Computed properties of Y2H2BrI3 (P3m1)

The starting structure is a calculated one from the Open Quantum Materials Database.

Method
We optimised the atoms and lattice with plane-wave HSE06+D3 in VASP, keeping the symmetry. For comparison we relaxed it with r2SCAN+D3(BJ) (VASP) and the machine-learned potential PET-OMAD-S+D3(BJ).

Computing times, on virtual CPUs of a shared Intel Xeon server
Method | k-points | One run
HSE06+D3 (VASP) | 4×4×1 | not given
r2SCAN+D3(BJ) (VASP) | 8×8×2 | not given
GLLB-SC (GPAW) | 8×8×2 | 2.3 min on 2 CPUs
MVS (VASP) | 8×8×2 | not given
HSEsol (VASP) | 4×4×1 | not given
PET-OMAD-S+D3(BJ) | n/a | under 1 s on 1 CPU
One run is the wall time to compute the 8-atom cell from scratch, at fixed geometry with those k-points, plus any analysis of its bands, orbitals and charges, which differs between methods. Semilocal runs correct the energies, forces and stresses of HSE06+D3 (VASP) and HSEsol (VASP) for a coarse k-mesh, and a single run's time leaves them out.

Spin-orbit coupling is left out of the properties listed below, though the crystal holds I. The formation energy's elemental references include the Br2 molecule and the I2 molecule. HSE06+D3 (VASP): In tests on layered crystals, this functional mostly had a layer's own lattice within 1%, but put the layers 2 to 3% too far apart. The HSE06+D3 k-mesh is coarse, which can put its gap about 0.05 eV off.

Structure
The crystal is trigonal (P3m1). Its primitive cell in extended XYZ format, in Å:
8
Lattice="3.9373 0 0 -1.9686 3.4098 0 0 0 15.4529" pbc="T T T"
H 0 2.273 7.585
H 1.969 1.137 0.047
Br 1.969 1.137 5.702
Y 0 0 0.05
Y 0 0 7.55
I 0 2.273 2.159
I 0 2.273 13.39
I 1.969 1.137 9.671

Properties
Property | Method and value
Band gap (eV) | HSE06+D3 gives 3.89, r2SCAN+D3(BJ) gives 3.34
Formation energy (eV/atom) | r2SCAN+D3(BJ) gives −1.668, PET-OMAD-S+D3(BJ) gives −1.629
Volume per atom (Å³) | HSE06+D3 gives 25.93, r2SCAN+D3(BJ) gives 25.48, PET-OMAD-S+D3(BJ) gives 23.04
Bulk modulus (GPa) | PET-OMAD-S+D3(BJ) gives 37
Harmonic-mean electron mass (m_e) | HSE06+D3 gives 0.767, r2SCAN+D3(BJ) gives 0.847

In HSE06+D3 the gap is indirect. MVS in the program VASP disagrees on the harmonic-mean electron mass, giving 1.109 m_e. GLLB-SC in the program GPAW disagrees on the band gap, giving 4.99 eV.

Stability
At 0 K, rev-vdW-DF2 in the program VASP finds no imaginary vibration at the zone centre.